Relaxed structures: WMoSe4

One point defect at a time was put into WMoSe4: Mo vacancy; Se-on-W antisite. The perfect cell has 36 atoms. Its lattice was held, and the atoms relaxed.

A neutral Mo vacancy in WMoSe4 (P-3m1), 36-atom cell, spin-polarized, relaxed in PBE+D3(BJ) (VASP):
{"group": "P31m", "cell": {"a": 5.68, "c": 25.515}, "sites": [["Mo", "2b", "1/3", "2/3", 0.6239], ["Mo", "3c", 0, 0.6659, 0.3763], ["Se", "1a", 0, 0, 0.3107], ["Se", "1a", 0, 0, 0.4418], ["Se", "1a", 0, 0, 0.8081], ["Se", "1a", 0, 0, 0.9401], ["Se", "2b", "1/3", "2/3", 0.3106], ["Se", "2b", "1/3", "2/3", 0.4422], ["Se", "2b", "1/3", "2/3", 0.8078], ["Se", "2b", "1/3", "2/3", 0.9403], ["Se", "3c", 0, 0.6667, 0.1915], ["Se", "3c", 0, 0.6667, 0.0593], ["Se", "3c", 0, 0.6681, 0.689], ["Se", "3c", 0, 0.669, 0.5594], ["W", "1a", 0, 0, 0.1254], ["W", "2b", "1/3", "2/3", 0.1254], ["W", "3c", 0, 0.6659, 0.8741]]}
